Relaxed structures: AuCu2In4

Films of AuCu2In4 with (100) faces were cut to different thicknesses. Each has the bulk's composition, and bare surfaces. Indices refer to the conventional cell of the ordered crystal (C2/m). The in-plane lattice was held at the bulk's, and all atoms relaxed.

AuCu2In4 (C2/m), relaxed in r2SCAN+SOC (our DFT code):
{"group": "C2/m", "cell": {"a": 7.439, "b": 4.314, "c": 9.283, "beta": 105.54}, "sites": [["Au", "2a", 0, 0, 0], ["Cu", "4i", 0.0973, 0, 0.2909], ["In", "4i", 0.1134, 0.5, 0.842], ["In", "4i", 0.1998, 0, 0.5989]]}

AuCu2In4 (C2/m), relaxed in LDA (SIESTA):
{"group": "C2/m", "cell": {"a": 7.327, "b": 4.253, "c": 9.148, "beta": 105.53}, "sites": [["Au", "2a", 0, 0, 0], ["Cu", "4i", 0.0977, 0, 0.2914], ["In", "4i", 0.1127, 0.5, 0.8404], ["In", "4i", 0.1999, 0, 0.5988]]}

The (100) surface of AuCu2In4 (C2/m), 3.6 Å film, relaxed in r2SCAN (our DFT code):
7
Lattice="9.2841 0 0 0 4.3214 0 0 0 15.8423" pbc="T T F"
In 6.205 2.161 6.455
In 8.582 0 7.294
Cu 3.562 2.161 7.268
Au 1 2.161 7.921
In 2.702 0 8.549
Cu 7.722 2.161 8.574
In 5.079 2.161 9.387

The (100) surface of AuCu2In4 (C2/m), 3.6 Å film, relaxed in PBEsol (our DFT code):
7
Lattice="9.2257 0 0 0 4.2942 0 0 0 15.8423" pbc="T T F"
In 6.167 2.147 6.476
In 8.53 0 7.298
Cu 3.531 2.147 7.251
Au 0.993 2.147 7.921
In 2.682 0 8.544
Cu 7.681 2.147 8.592
In 5.046 2.147 9.366

The (100) surface of AuCu2In4 (C2/m), 3.6 Å film, relaxed in r2SCAN+SOC (our DFT code):
7
Lattice="9.2799 0 0 0 4.3139 0 0 0 15.8423" pbc="T T F"
In 6.197 2.157 6.465
In 8.592 0 7.31
Cu 3.554 2.157 7.267
Au 0.999 2.157 7.921
In 2.686 0 8.532
Cu 7.724 2.157 8.575
In 5.082 2.157 9.377

The (100) surface of AuCu2In4 (C2/m), 3.6 Å film, relaxed in LDA (SIESTA):
7
Lattice="9.1466 0 0 0 4.252 0 0 0 15.8423" pbc="T T F"
In 6.136 2.126 6.493
Cu 3.497 2.126 7.201
In 8.426 0 7.285
Au 0.985 2.126 7.921
In 2.691 0 8.557
Cu 7.619 2.126 8.641
In 4.981 2.126 9.349

The (100) surface of AuCu2In4 (C2/m), 7.1 Å film, relaxed in r2SCAN (our DFT code):
14
Lattice="9.2841 0 0 0 4.3214 0 0 0 19.4124" pbc="T T F"
In 6.142 2.161 6.548
In 8.571 0 7.21
Cu 3.581 2.161 7.336
Au 1.056 2.161 7.923
Cu 7.837 2.161 8.648
In 2.683 0 8.663
In 5.16 2.161 9.44
In 7.123 0 9.973
In 0.317 2.161 10.749
Cu 4.446 0 10.764
Au 1.943 0 11.49
Cu 8.702 0 12.077
In 3.712 2.161 12.202
In 6.142 0 12.865

The (100) surface of AuCu2In4 (C2/m), 7.1 Å film, relaxed in PBEsol (our DFT code):
14
Lattice="9.2257 0 0 0 4.2942 0 0 0 19.4124" pbc="T T F"
In 6.097 2.147 6.568
In 8.527 0 7.218
Cu 3.554 2.147 7.348
Au 1.046 2.147 7.922
Cu 7.786 2.147 8.649
In 2.658 0 8.681
In 5.125 2.147 9.444
In 7.081 0 9.968
In 0.322 2.147 10.731
Cu 4.42 0 10.763
Au 1.935 0 11.49
Cu 8.652 0 12.064
In 3.679 2.147 12.195
In 6.109 0 12.844

The (100) surface of AuCu2In4 (C2/m), 7.1 Å film, relaxed in r2SCAN+SOC (our DFT code):
14
Lattice="9.2799 0 0 0 4.3139 0 0 0 19.4124" pbc="T T F"
In 6.133 2.157 6.551
In 8.574 0 7.215
Cu 3.571 2.157 7.343
Au 1.051 2.157 7.926
Cu 7.835 2.157 8.648
In 2.667 0 8.671
In 5.158 2.157 9.437
In 7.12 0 9.975
In 0.331 2.157 10.741
Cu 4.443 0 10.765
Au 1.947 0 11.486
Cu 8.707 0 12.069
In 3.703 2.157 12.198
In 6.144 0 12.861

The (100) surface of AuCu2In4 (C2/m), 7.1 Å film, relaxed in LDA (SIESTA):
14
Lattice="9.1466 0 0 0 4.252 0 0 0 19.4124" pbc="T T F"
In 6.042 2.126 6.571
In 8.403 0 7.205
Cu 3.508 2.126 7.335
Au 1.017 2.126 7.915
In 2.622 0 8.692
Cu 7.714 2.126 8.665
In 5.076 2.126 9.424
In 7.026 0 9.988
Cu 4.387 0 10.747
In 0.332 2.126 10.72
Au 1.937 0 11.497
Cu 8.593 0 12.077
In 3.698 2.126 12.207
In 6.059 0 12.841

The (100) surface of AuCu2In4 (C2/m), 10.7 Å film, relaxed in r2SCAN (our DFT code):
21
Lattice="9.2841 0 0 0 4.3214 0 0 0 22.9825" pbc="T T F"
In 6.053 2.161 6.456
In 8.465 0 7.126
Cu 3.52 2.161 7.302
Au 1 2.161 7.852
Cu 7.788 2.161 8.609
In 2.643 0 8.67
In 5.139 2.161 9.376
In 7.178 0 10.071
In 0.308 2.161 10.704
Cu 4.489 0 10.761
Au 1.999 0 11.491
Cu 8.794 0 12.221
In 3.691 2.161 12.278
In 6.105 0 12.911
In 8.144 2.161 13.607
In 1.356 0 14.312
Cu 5.495 2.161 14.374
Au 2.999 2.161 15.13
Cu 0.479 2.161 15.68
In 4.818 0 15.856
In 7.23 2.161 16.527

The (100) surface of AuCu2In4 (C2/m), 10.7 Å film, relaxed in PBEsol (our DFT code):
21
Lattice="9.2257 0 0 0 4.2942 0 0 0 22.9825" pbc="T T F"
In 6.014 2.147 6.503
In 8.437 0 7.157
Cu 3.497 2.147 7.323
Au 0.994 2.147 7.859
Cu 7.737 2.147 8.627
In 2.623 0 8.691
In 5.095 2.147 9.402
In 7.132 0 10.078
In 0.325 2.147 10.686
Cu 4.46 0 10.777
Au 1.987 0 11.491
Cu 8.74 0 12.205
In 3.649 2.147 12.297
In 6.068 0 12.905
In 8.104 2.147 13.58
In 1.351 0 14.292
Cu 5.463 2.147 14.356
Au 2.979 2.147 15.123
Cu 0.477 2.147 15.66
In 4.763 0 15.826
In 7.186 2.147 16.479

The (100) surface of AuCu2In4 (C2/m), 10.7 Å film, relaxed in r2SCAN+SOC (our DFT code):
21
Lattice="9.2799 0 0 0 4.3139 0 0 0 22.9825" pbc="T T F"
In 6.05 2.157 6.467
In 8.481 0 7.136
Cu 3.514 2.157 7.313
Au 1 2.157 7.856
Cu 7.789 2.157 8.613
In 2.628 0 8.68
In 5.137 2.157 9.379
In 7.172 0 10.073
In 0.323 2.157 10.695
Cu 4.482 0 10.765
Au 1.999 0 11.491
Cu 8.795 0 12.217
In 3.674 2.157 12.287
In 6.105 0 12.909
In 8.14 2.157 13.603
In 1.369 0 14.302
Cu 5.488 2.157 14.369
Au 2.997 2.157 15.126
Cu 0.484 2.157 15.669
In 4.796 0 15.846
In 7.227 2.157 16.516

The (100) surface of AuCu2In4 (C2/m), 10.7 Å film, relaxed in LDA (SIESTA):
21
Lattice="9.1466 0 0 0 4.252 0 0 0 22.9825" pbc="T T F"
In 5.966 2.126 6.526
In 8.32 0 7.165
Cu 3.456 2.126 7.338
Au 0.966 2.126 7.884
In 2.594 0 8.709
Cu 7.66 2.126 8.661
In 5.044 2.126 9.406
In 7.061 0 10.093
In 0.311 2.126 10.685
Cu 4.418 0 10.784
Au 1.97 0 11.491
Cu 8.669 0 12.199
In 3.629 2.126 12.298
In 6.025 0 12.89
In 8.042 2.126 13.577
In 1.346 0 14.273
Cu 5.426 2.126 14.321
Au 2.973 2.126 15.098
Cu 0.483 2.126 15.644
In 4.766 0 15.818
In 7.12 2.126 16.456
